Relaxed structures: SbAl4PAs4

Hydrostatic pressure was applied to SbAl4PAs4. The atoms and the lattice relaxed at each pressure.

SbAl4PAs4 (Imm2), at 2 GPa, relaxed in r2SCAN (VASP):
{"group": "Imm2", "cell": {"a": 3.98, "b": 3.986, "c": 29.759}, "sites": [["Al", "2a", 0, 0, 0.0102], ["Al", "2a", 0, 0, 0.1994], ["Al", "2a", 0, 0, 0.6049], ["Al", "2a", 0, 0, 0.7869], ["As", "2b", 0, 0.5, 0.0574], ["As", "2b", 0, 0.5, 0.4636], ["As", "2b", 0, 0.5, 0.652], ["As", "2b", 0, 0.5, 0.8335], ["P", "2b", 0, 0.5, 0.2432], ["Sb", "2a", 0, 0, 0.399]]}

SbAl4PAs4 (Imm2), at 2 GPa, relaxed in PBEsol (VASP):
{"group": "Imm2", "cell": {"a": 3.969, "b": 3.977, "c": 29.701}, "sites": [["Al", "2a", 0, 0, 0.0098], ["Al", "2a", 0, 0, 0.1998], ["Al", "2a", 0, 0, 0.6048], ["Al", "2a", 0, 0, 0.7871], ["As", "2b", 0, 0.5, 0.057], ["As", "2b", 0, 0.5, 0.4627], ["As", "2b", 0, 0.5, 0.6521], ["As", "2b", 0, 0.5, 0.8342], ["P", "2b", 0, 0.5, 0.2436], ["Sb", "2a", 0, 0, 0.3989]]}

SbAl4PAs4 (Imm2), at 4 GPa, relaxed in r2SCAN (VASP):
{"group": "Imm2", "cell": {"a": 3.939, "b": 3.947, "c": 29.593}, "sites": [["Al", "2b", 0, 0.5, 0.0102], ["Al", "2b", 0, 0.5, 0.1994], ["Al", "2b", 0, 0.5, 0.6049], ["Al", "2b", 0, 0.5, 0.7869], ["As", "2a", 0, 0, 0.0573], ["As", "2a", 0, 0, 0.4634], ["As", "2a", 0, 0, 0.652], ["As", "2a", 0, 0, 0.8336], ["P", "2a", 0, 0, 0.2432], ["Sb", "2b", 0, 0.5, 0.3991]]}

SbAl4PAs4 (Imm2), at 4 GPa, relaxed in PBEsol (VASP):
{"group": "Imm2", "cell": {"a": 3.927, "b": 3.935, "c": 29.542}, "sites": [["Al", "2a", 0, 0, 0.0097], ["Al", "2a", 0, 0, 0.1998], ["Al", "2a", 0, 0, 0.6047], ["Al", "2a", 0, 0, 0.7871], ["As", "2b", 0, 0.5, 0.0569], ["As", "2b", 0, 0.5, 0.4625], ["As", "2b", 0, 0.5, 0.6521], ["As", "2b", 0, 0.5, 0.8344], ["P", "2b", 0, 0.5, 0.2437], ["Sb", "2a", 0, 0, 0.3989]]}

SbAl4PAs4 (Imm2), at 6 GPa, relaxed in r2SCAN (VASP):
{"group": "Imm2", "cell": {"a": 3.902, "b": 3.911, "c": 29.449}, "sites": [["Al", "2a", 0, 0, 0.0101], ["Al", "2a", 0, 0, 0.1995], ["Al", "2a", 0, 0, 0.6048], ["Al", "2a", 0, 0, 0.787], ["As", "2b", 0, 0.5, 0.0572], ["As", "2b", 0, 0.5, 0.4632], ["As", "2b", 0, 0.5, 0.652], ["As", "2b", 0, 0.5, 0.8338], ["P", "2b", 0, 0.5, 0.2433], ["Sb", "2a", 0, 0, 0.3991]]}

SbAl4PAs4 (Imm2), at 6 GPa, relaxed in PBEsol (VASP):
{"group": "Imm2", "cell": {"a": 3.889, "b": 3.896, "c": 29.41}, "sites": [["Al", "2b", 0, 0.5, 0.0097], ["Al", "2b", 0, 0.5, 0.1999], ["Al", "2b", 0, 0.5, 0.6047], ["Al", "2b", 0, 0.5, 0.7872], ["As", "2a", 0, 0, 0.0568], ["As", "2a", 0, 0, 0.4624], ["As", "2a", 0, 0, 0.6521], ["As", "2a", 0, 0, 0.8346], ["P", "2a", 0, 0, 0.2438], ["Sb", "2b", 0, 0.5, 0.3988]]}

SbAl4PAs4 (Imm2), at 8 GPa, relaxed in r2SCAN (VASP):
{"group": "Imm2", "cell": {"a": 3.868, "b": 3.876, "c": 29.323}, "sites": [["Al", "2b", 0, 0.5, 0.01], ["Al", "2b", 0, 0.5, 0.1996], ["Al", "2b", 0, 0.5, 0.6047], ["Al", "2b", 0, 0.5, 0.7871], ["As", "2a", 0, 0, 0.0571], ["As", "2a", 0, 0, 0.4631], ["As", "2a", 0, 0, 0.652], ["As", "2a", 0, 0, 0.834], ["P", "2a", 0, 0, 0.2435], ["Sb", "2b", 0, 0.5, 0.399]]}

SbAl4PAs4 (Imm2), at 8 GPa, relaxed in PBEsol (VASP):
{"group": "Imm2", "cell": {"a": 3.854, "b": 3.86, "c": 29.296}, "sites": [["Al", "2a", 0, 0, 0.0096], ["Al", "2a", 0, 0, 0.1999], ["Al", "2a", 0, 0, 0.6046], ["Al", "2a", 0, 0, 0.7873], ["As", "2b", 0, 0.5, 0.0568], ["As", "2b", 0, 0.5, 0.4623], ["As", "2b", 0, 0.5, 0.6521], ["As", "2b", 0, 0.5, 0.8347], ["P", "2b", 0, 0.5, 0.2439], ["Sb", "2a", 0, 0, 0.3987]]}
